Relaxed structures: Al2SeS

Biaxial strain was applied to Al2SeS in the (0001) plane. Positive strain is tensile. The atoms and the rest of the lattice relaxed, so that the only stress is the imposed one.

Al2SeS (P-6m2), +0.8% biaxial strain in the (0001) plane, relaxed in PBE+D3(BJ) (VASP):
{"group": "P-6m2", "cell": {"a": 3.665, "c": 15.964}, "sites": [["Al", "2g", 0, 0, 0.4197], ["Al", "2i", "2/3", "1/3", 0.0805], ["S", "2g", 0, 0, 0.1438], ["Se", "2i", "2/3", "1/3", 0.3443]]}

Al2SeS (P-6m2), +1.6% biaxial strain in the (0001) plane, relaxed in PBE+D3(BJ) (VASP):
{"group": "P-6m2", "cell": {"a": 3.694, "c": 15.891}, "sites": [["Al", "2g", 0, 0, 0.4194], ["Al", "2i", "2/3", "1/3", 0.0808], ["S", "2g", 0, 0, 0.1435], ["Se", "2i", "2/3", "1/3", 0.3445]]}

Al2SeS (P-6m2), +2.4% biaxial strain in the (0001) plane, relaxed in PBE+D3(BJ) (VASP):
{"group": "P-6m2", "cell": {"a": 3.724, "c": 15.819}, "sites": [["Al", "2g", 0, 0, 0.419], ["Al", "2i", "2/3", "1/3", 0.0811], ["S", "2g", 0, 0, 0.1431], ["Se", "2i", "2/3", "1/3", 0.3447]]}

Al2SeS (P-6m2), +2.4% biaxial strain in the (0001) plane, other dimensions held, relaxed in PBE+D3(BJ) (VASP):
{"group": "P-6m2", "cell": {"a": 3.724, "c": 16.028}, "sites": [["Al", "2g", 0, 0, 0.4199], ["Al", "2i", "2/3", "1/3", 0.0802], ["S", "2g", 0, 0, 0.1417], ["Se", "2i", "2/3", "1/3", 0.3464]]}
